Relaxed structures: InGa2As3

In InGa2As3, every As atom was replaced by N, P or Bi. Each began in the structure of InGa2As3, and the atoms and the lattice relaxed within its symmetry.

InGa2As3 (P3m1), relaxed in optB88-vdW (SIESTA):
{"group": "P3m1", "cell": {"a": 4.193, "c": 10.299}, "sites": [["As", "1a", 0, 0, 0.262], ["As", "1b", "1/3", "2/3", 0.5833], ["As", "1c", "2/3", "1/3", 0.9031], ["Ga", "1b", "1/3", "2/3", 0.3396], ["Ga", "1c", "2/3", "1/3", 0.6605], ["In", "1a", 0, 0, 0.0016]]}

InGa2Bi3 (P3m1), relaxed in PBEsol (VASP):
{"group": "P3m1", "cell": {"a": 4.56, "c": 11.249}, "sites": [["Bi", "1a", 0, 0, 0.2615], ["Bi", "1b", "1/3", "2/3", 0.5829], ["Bi", "1c", "2/3", "1/3", 0.9034], ["Ga", "1b", "1/3", "2/3", 0.3387], ["Ga", "1c", "2/3", "1/3", 0.66], ["In", "1a", 0, 0, 0.0036]]}

InGa2Bi3 (P3m1), relaxed in optB88-vdW (SIESTA):
{"group": "P3m1", "cell": {"a": 4.665, "c": 11.503}, "sites": [["Bi", "1a", 0, 0, 0.261], ["Bi", "1b", "1/3", "2/3", 0.5828], ["Bi", "1c", "2/3", "1/3", 0.9042], ["Ga", "1b", "1/3", "2/3", 0.3383], ["Ga", "1c", "2/3", "1/3", 0.6603], ["In", "1a", 0, 0, 0.0034]]}

InGa2P3 (P3m1), held on the lattice of InGa2As3, relaxed in PBEsol (VASP):
{"group": "P3m1", "cell": {"a": 4.105, "c": 10.093}, "sites": [["Ga", "1b", "1/3", "2/3", 0.3407], ["Ga", "1c", "2/3", "1/3", 0.6613], ["In", "1a", 0, 0, 0.9999], ["P", "1a", 0, 0, 0.2623], ["P", "1b", "1/3", "2/3", 0.5832], ["P", "1c", "2/3", "1/3", 0.9026]]}
